TiZr5N5 (C2/m)

This crystal was derived from HfZr5N5 (C2/m) by replacing Hf by Ti.

Method
Structure relaxed by r2SCAN in the program VASP. Relaxed separately: PBEsol (VASP) and the machine-learned potential PET-OMAD-S.

Computing times, on virtual CPUs of a shared Intel Xeon server
Method | k-points | One run
r2SCAN (VASP) | 7×7×5 | 4.5 min on 4 CPUs
PBEsol (VASP) | 7×7×5 | 4 min on 2 CPUs
MS-B86bl (VASP) | 7×7×5 | 9.4 min on 2 CPUs
PET-OMAD-S | n/a | under 1 s on 1 CPU
One run is the wall time to compute the 11-atom cell from scratch, at fixed geometry with those k-points, plus any analysis of its bands, orbitals and charges, which differs between methods.

The density of states is a broadened average over interpolated bands, and can be 20% or more from the value at the Fermi level itself.

Structure
{"space_group": "C2/m (No. 12)", "abc_angstrom": [10.118, 4.569, 6.4], "angles": [90, 108.85, 90], "sites": [["N", "2b", 0, 0.5, 0], ["N", "4i", 0.1614, 0, 0.3234], ["N", "4i", 0.8359, 0, 0.16], ["Zr", "2c", 0, 0, 0.5], ["Zr", "4i", 0.328, 0, 0.6703], ["Zr", "4i", 0.3306, 0, 0.1607], ["Ti", "2a", 0, 0, 0]]}

Stability
At 0 K, PET-OMAD-S finds no imaginary vibration at the zone centre.

Properties
Formation energy (eV/atom): r2SCAN gives −1.789, PBEsol gives −1.778, PET-OMAD-S gives −1.806
Volume per atom (Å³): r2SCAN gives 12.73, PBEsol gives 12.45, PET-OMAD-S gives 12.41
Bulk modulus (GPa): PET-OMAD-S gives 207
Density of states within 0.4 eV of E_F (states/eV per atom): r2SCAN gives 0.41, PBEsol gives 0.41

It has no band gap in r2SCAN, and the states at the Fermi level are mainly Zr d and Ti d.